Crystal record: In2AlGa5 (Fmmm)

This crystal was derived from InAl3 (Pmmm; itself made from Al by substitution) by replacing 83.3% of the Al by Ga in an ordered pattern.

How was it computed?
Structure relaxed by PBE in the program GPAW. Relaxed separately: the machine-learned potential PET-OMat-S.

Computing times, on virtual CPUs of a shared server
Method | k-points | One run
PBE (GPAW) | 8×8×8 | 3.8 min on 6 CPUs
PET-OMat-S | n/a | under 1 s on 1 CPU
One run is the wall time to compute the 8-atom cell from scratch, at fixed geometry with those k-points, plus any analysis of its bands, orbitals and charges, which differs between methods.

The density of states is a broadened average over interpolated bands, and can be 20% or more from the value at the Fermi level itself.

Where are the atoms?
The crystal is orthorhombic (Fmmm). Its primitive cell in POSCAR format:
In2AlGa5
1.0
-3.0901 4.1418 0
-3.0901 -4.1418 0
3.0901 0 6.4865
Ga Al In
5 1 2
Direct
0.25 0.25 0.5
0.3618 0.8618 0.7236
0.8618 0.3618 0.7236
0.1382 0.6382 0.2764
0.6382 0.1382 0.2764
0.75 0.75 0.5
0.9989 0.9989 0.9979
0.5011 0.5011 0.0021

What does the calculation predict?
Property | PBE | PET-OMat-S
Formation energy (eV/atom) | 0.041 | 0.052
Volume per atom (Å³) | 20.75 | 20.90
Density of states within 0.4 eV of E_F (states/eV per atom) | 0.42 | n/a

It has no band gap in PBE, and the states at the Fermi level are mainly Ga p and Ga s.

What is known of its stability?
At 0 K, PET-OMat-S finds almost no stiffness against one strain. In PBE it is unstable against its elements.